Relaxed structures: MnS

Biaxial strain was applied to MnS in the (0001) plane. Positive strain is tensile. The atoms and the rest of the lattice relaxed, so that the only stress is the imposed one.

MnS (R-3m), -1.6% biaxial strain in the (0001) plane, spin-polarized, relaxed in PBEsol (VASP):
{"group": "R-3m", "cell": {"a": 3.515, "c": 8.782}, "sites": [["Mn", "3a", 0, 0, 0], ["S", "3b", 0, 0, 0.5]]}

MnS (R-3m), -0.8% biaxial strain in the (0001) plane, spin-polarized, relaxed in PBEsol (VASP):
{"group": "R-3m", "cell": {"a": 3.544, "c": 8.717}, "sites": [["Mn", "3a", 0, 0, 0], ["S", "3b", 0, 0, 0.5]]}

MnS (R-3m), +0.8% biaxial strain in the (0001) plane, spin-polarized, relaxed in PBEsol (VASP):
{"group": "R-3m", "cell": {"a": 3.601, "c": 8.592}, "sites": [["Mn", "3a", 0, 0, 0], ["S", "3b", 0, 0, 0.5]]}

MnS (R-3m), +1.6% biaxial strain in the (0001) plane, spin-polarized, relaxed in PBEsol (VASP):
{"group": "R-3m", "cell": {"a": 3.629, "c": 8.53}, "sites": [["Mn", "3a", 0, 0, 0], ["S", "3b", 0, 0, 0.5]]}

MnS (R-3m), +1.6% biaxial strain in the (0001) plane, other dimensions held, spin-polarized, relaxed in PBEsol (VASP):
{"group": "R-3m", "cell": {"a": 3.629, "c": 8.655}, "sites": [["Mn", "3a", 0, 0, 0], ["S", "3b", 0, 0, 0.5]]}
